Relaxed structures: In6Se5S

Sheets with different numbers of (001) layers were taken from layered In6Se5S, stacked as in the bulk. Indices refer to the conventional cell of the ordered crystal (Cm). On the hexagonal axes of the simpler crystal in which S and Se aren't told apart, (001) is of the type {0001}. Each sheet stands free in vacuum, and its atoms and in-plane lattice relaxed.

In6Se5S (Cm), relaxed in PBE+D3(BJ) (VASP):
{"group": "Cm", "cell": {"a": 6.949, "b": 12.033, "c": 8.587, "beta": 105.55}, "sites": [["In", "2a", 0.3266, 0, 0.9976], ["In", "2a", 0.4427, 0, 0.3353], ["In", "4b", 0.3359, 0.3363, 0.9977], ["In", "4b", 0.4459, 0.334, 0.3353], ["S", "2a", 0.4532, 0.5, 0.8584], ["Se", "2a", 0.1637, 0, 0.4946], ["Se", "4b", 0.1634, 0.3336, 0.4909], ["Se", "4b", 0.4483, 0.1666, 0.8428]]}

A sheet of In6Se5S (Cm), 1 layer, relaxed in PBE+D3(BJ) (VASP):
12
Lattice="6.9279 -0.0007 0 -3.4634 6.0001 0 0 0 18.3915" pbc="T T F"
Se 2.314 0.008 6.51
Se -1.15 2.008 6.51
Se 2.314 4.007 6.493
In 4.626 0.002 7.816
In 1.162 2.013 7.816
In -2.311 4.008 7.816
In 1.175 2.035 10.612
In 4.591 4.007 10.612
In 1.176 5.98 10.612
S 2.314 4.007 11.755
Se 2.314 0.008 11.915
Se -1.15 2.008 11.915

A sheet of In6Se5S (Cm), 2 layers, relaxed in PBE+D3(BJ) (VASP):
24
Lattice="6.936 -0.0003 0 -3.4671 6.0073 0 0 0 26.6638" pbc="T T F"
Se 2.316 0.008 6.509
Se -1.151 2.01 6.509
Se 2.317 4.012 6.473
In 1.168 2.022 7.806
In 4.616 4.013 7.806
In 1.168 6.003 7.806
In 1.182 2.047 10.6
In 4.587 4.014 10.6
In 1.184 5.979 10.6
S 2.318 4.013 11.757
Se 2.317 0.008 11.885
Se -1.151 2.011 11.885
Se 4.636 0.012 14.802
Se 1.168 2.023 14.787
Se -2.306 4.021 14.802
In 0.014 0.024 16.1
In 3.474 2.016 16.1
In 0.01 4.017 16.1
In 0.026 0.045 18.894
In 3.446 2.019 18.894
In 0.026 3.994 18.894
S 1.166 2.02 20.033
Se 4.634 0.016 20.194
Se -2.302 4.022 20.194
